Crystal record: Sb4As2TeSe3 (Cm)

Sb4As2TeSe3 was modelled from Sb2AsS2 (C2/m) by replacing S by Te, then replacing 75% of the Te by Se in an ordered pattern.

How was it computed?
Structure relaxed by r2SCAN+D3(BJ) in the program VASP. Relaxed separately: rev-vdW-DF2 (VASP).

Computing times, on virtual CPUs of a shared Intel Xeon server
Method | k-points | One run
r2SCAN+D3(BJ) (VASP) | 8×8×3 | 3.6 min on 4 CPUs
rev-vdW-DF2 (VASP) | 8×8×3 | 2.4 min on 4 CPUs
HSE06+D3(BJ) (VASP) | 8×8×4 | 39 min on 16 CPUs
One run is the wall time to compute the 10-atom cell from scratch, at fixed geometry with those k-points, plus any analysis of its bands, orbitals and charges, which differs between methods. HSE06+D3(BJ) (VASP) takes its exact exchange from every second k-point along each axis.

The density of states is a broadened average over interpolated bands, and can be 20% or more from the value at the Fermi level itself.

Where are the atoms?
The crystal is monoclinic (Cm). Its primitive cell in extended XYZ format, in Å:
10
Lattice="5.6795 -2.0303 -0.0631 5.6795 2.0303 -0.0631 -5.7592 0 11.9953" pbc="T T T"
Se -1.884 0 8.649
Se 7.406 0 3.146
Se 1.508 0 10.995
Te 4.372 0 0.944
As 1.512 0 6.094
As 3.943 0 5.825
Sb -1.461 0 4.101
Sb 6.952 0 7.826
Sb 1.595 0 1.214
Sb 4.057 0 10.552

What does the calculation predict?
Property | r2SCAN+D3(BJ) | rev-vdW-DF2
Formation energy (eV/atom) | −0.149 | −0.132
Volume per atom (Å³) | 27.52 | 27.25
Density of states within 0.4 eV of E_F (states/eV per atom) | 0.08 | 0.18

It has no band gap in r2SCAN+D3(BJ).

What is known of its stability?
Its r2SCAN+D3(BJ) energy of mixing from Sb2AsTe2 and Sb2AsSe2 in the C2/m structure is +12 meV/atom.